Relaxed structures: Sr3Cu2Fe2O5Se2

In Sr3Cu2Fe2O5Se2, every Cu atom was replaced by Li or Au. Each began in the structure of Sr3Cu2Fe2O5Se2, and the atoms and the lattice relaxed within its symmetry.

Sr3Cu2Fe2O5Se2 (I4/mmm), spin-polarized, relaxed in PBEsol (Quantum ESPRESSO):
{"group": "I4/mmm", "cell": {"a": 3.887, "c": 26.688}, "sites": [["Cu", "4d", 0, 0.5, 0.25], ["Fe", "4e", 0, 0, 0.4293], ["O", "2b", 0, 0, 0.5], ["O", "8g", 0, 0.5, 0.0773], ["Se", "4e", 0, 0, 0.3071], ["Sr", "2a", 0, 0, 0], ["Sr", "4e", 0, 0, 0.1362]]}

Sr3Cu2Fe2O5Se2 (I4/mmm), spin-polarized, relaxed in r2SCAN (VASP):
{"group": "I4/mmm", "cell": {"a": 3.951, "c": 27.242}, "sites": [["Cu", "4d", 0, 0.5, 0.25], ["Fe", "4e", 0, 0, 0.4302], ["O", "2b", 0, 0, 0.5], ["O", "8g", 0, 0.5, 0.0786], ["Se", "4e", 0, 0, 0.3058], ["Sr", "2a", 0, 0, 0], ["Sr", "4e", 0, 0, 0.1363]]}

Sr3Li2Fe2O5Se2 (I4/mmm), spin-polarized, relaxed in r2SCAN (VASP):
{"group": "I4/mmm", "cell": {"a": 3.963, "c": 27.567}, "sites": [["Fe", "4e", 0, 0, 0.4311], ["Li", "4d", 0, 0.5, 0.25], ["O", "2b", 0, 0, 0.5], ["O", "8g", 0, 0.5, 0.0772], ["Se", "4e", 0, 0, 0.3068], ["Sr", "2a", 0, 0, 0], ["Sr", "4e", 0, 0, 0.1346]]}

Sr3Au2Fe2O5Se2 (I4/mmm), spin-polarized, unstable to distortion according to a learned potential, relaxed in r2SCAN (VASP):
{"group": "I4/mmm", "cell": {"a": 3.992, "c": 28.46}, "sites": [["Au", "4d", 0, 0.5, 0.25], ["Fe", "4e", 0, 0, 0.4335], ["O", "2b", 0, 0, 0.5], ["O", "8g", 0, 0.5, 0.0745], ["Se", "4e", 0, 0, 0.3199], ["Sr", "2a", 0, 0, 0], ["Sr", "4e", 0, 0, 0.1301]]}
